Trigonal Sc2NAs from first principles

This crystal was modelled from La2NAs (P3m1; itself made from AlN by substitution) by replacing La by Sc.

VASP relaxed the cell in PBEsol, with PBE PAW potentials (N, Sc_sv, As), a 520 eV cutoff, Gaussian smearing of 0.02 eV. That geometry also served for r2SCAN (VASP). A copy was also relaxed with the machine-learned potential PET-OMat-S.

Computing times, on virtual CPUs of a shared server
Method | k-points | One run
PBEsol (VASP) | 9×9×4 | 41 s on 1 CPU
r2SCAN (VASP) | 9×9×4 | 2.2 min on 1 CPU
PET-OMat-S | n/a | under 1 s on 1 CPU
One run is the wall time to compute the 4-atom cell from scratch, at fixed geometry with those k-points, plus any analysis of its bands, orbitals and charges, which differs between methods.

A machine-learned potential finds that this structure, once disturbed, distorts and gains at least 157 meV per atom. In PBEsol, the conduction edge lies off the points of symmetry and was only roughly located, which at times puts the electron mass 10% or more off. In PBEsol, the valence edge lies off the points of symmetry and was only roughly located, which at times puts the hole mass 10% or more off.

The crystal is trigonal, P3m1 (No. 156), with a = 3.744 Å, c = 6.481 Å. Its sites are N 1a (0, 0, 0.380); As 1b (1/3, 2/3, 0.861); Sc 1b (1/3, 2/3, 0.460), 1a (0, 0, 0.059).

At 0 K, PET-OMat-S finds almost no stiffness against one strain.

Property | PBEsol | PET-OMat-S | r2SCAN
Band gap (eV) | 0.98 | n/a | 1.27
Formation energy (eV/atom) | −1.094 | −1.091 | n/a
Volume per atom (Å³) | 19.67 | 20.31 | n/a
Harmonic-mean electron mass (m_e) | 0.998 | n/a | 1.029
Harmonic-mean hole mass (m_e) | 2.76 | n/a | 4.73

In PBEsol the gap is indirect; the valence edge is mainly Sc d and As p; the conduction edge is mainly Sc d.